Relaxed structures: ZnSe

Films of ZnSe with (11-20) faces were cut to different thicknesses. Each has the bulk's composition, and bare surfaces. The in-plane lattice was held at the bulk's, and all atoms relaxed.

The (11-20) surface of ZnSe (P63mc), 4.0 Å film, relaxed in PBEsol:
8
Lattice="6.5331 0 0 0 6.8871 0 0 0 14.9883" pbc="T T F"
Se 4.205 1.11 6.323
Se 0.939 5.777 6.323
Zn 6.411 0.843 7.174
Zn 3.144 6.044 7.174
Zn 3.144 2.6 7.815
Zn 6.411 4.287 7.815
Se 0.939 2.334 8.666
Se 4.205 4.553 8.666

The (11-20) surface of ZnSe (P63mc), 6.0 Å film, relaxed in PBEsol:
12
Lattice="6.5331 0 0 0 6.8871 0 0 0 16.9765" pbc="T T F"
Se 4.127 1.271 6.357
Se 0.861 5.616 6.357
Zn 6.369 0.781 6.929
Zn 3.103 6.106 6.929
Zn 3.41 2.217 8.488
Se 0.913 2.297 8.488
Se 4.179 4.59 8.488
Zn 0.144 4.67 8.488
Zn 6.369 0.781 10.048
Zn 3.103 6.106 10.048
Se 4.127 1.271 10.62
Se 0.861 5.616 10.62

The (11-20) surface of ZnSe (P63mc), 8.0 Å film, relaxed in PBEsol:
16
Lattice="6.5331 0 0 0 6.8871 0 0 0 18.9648" pbc="T T F"
Se 4.116 1.234 6.335
Se 0.849 5.653 6.335
Zn 6.333 0.773 7.015
Zn 3.066 6.114 7.015
Zn 3.36 2.257 8.382
Zn 0.094 4.63 8.382
Se 0.89 2.299 8.52
Se 4.157 4.588 8.52
Se 4.157 1.145 10.445
Se 0.89 5.742 10.445
Zn 0.094 1.186 10.583
Zn 3.36 5.701 10.583
Zn 3.066 2.67 11.95
Zn 6.333 4.217 11.95
Se 0.849 2.209 12.63
Se 4.116 4.678 12.63
